K2In2AsP (P-1)

K2In2AsP was built from KInP (C2/m) by replacing 50% of the P by As in an ordered pattern.

How was it computed?
HSE06: hybrid DFT (our DFT code), gave the structure
r2SCAN: meta-GGA DFT (our DFT code), relaxed for itself
PET-MAD-S 1.6+D3(BJ): machine-learned potential, relaxed for itself

Computing times, on virtual CPUs of a shared AMD EPYC server
Method | k-points | One run
HSE06 (our DFT code) | 5×4×3 | 94 s on 4 CPUs
r2SCAN (our DFT code) | 5×4×3 | 2 min on 1 CPU
r2SCAN+D3(BJ) (our DFT code) | 5×4×3 | 80 s on 2 CPUs
DD-RSH-CAM (our DFT code) | 3×2×2 | 1.7 min on 1 CPU
PET-MAD-S 1.6+D3(BJ) | n/a | under 1 s on 1 CPU
One run is the wall time to compute the 12-atom cell from scratch, at fixed geometry with those k-points, plus any analysis of its bands, orbitals and charges, which differs between methods. One run of DD-RSH-CAM (our DFT code) leaves out the run for its permittivity.

The formation energy's elemental references include orthorhombic P.

What does the calculation predict?
Property | Method and value
Band gap (eV) | HSE06 gives 0.98, r2SCAN gives 0.79
Formation energy (eV/atom) | HSE06 gives −0.478, r2SCAN gives −0.557, PET-MAD-S 1.6+D3(BJ) gives −0.570
Volume per atom (Å³) | HSE06 gives 30.29, r2SCAN gives 30.17, PET-MAD-S 1.6+D3(BJ) gives 29.42
Bulk modulus (GPa) | PET-MAD-S 1.6+D3(BJ) gives 31
Harmonic-mean hole mass (m_e) | HSE06 gives 0.77

In HSE06 the gap is indirect. LDA in the program VASP disagrees on the band gap, giving 0.35 eV. Local-orbital LDA in the program SIESTA disagrees on the band gap, giving 0.36 eV.

What is known of its stability?
At 0 K, PBEsol in our DFT code finds no imaginary vibration at the zone centre.

Where are the atoms?
Triclinic, P-1 (No. 2), with a = 5.921 Å, b = 8.473 Å, c = 8.909 Å, α = 118.0°, β = 91.2°, γ = 109.5°
As 2i (0.118, 0.477, 0.774)
P 2i (0.384, 0.016, 0.216)
K 2i (0.013, 0.778, 0.670), 2i (0.515, 0.268, 0.662)
In 2i (0.453, 0.209, 0.048), 2i (0.038, 0.282, 0.951)

K has 2 As at 3.30 to 3.41 and 2 P at 3.27 to 3.43 Å.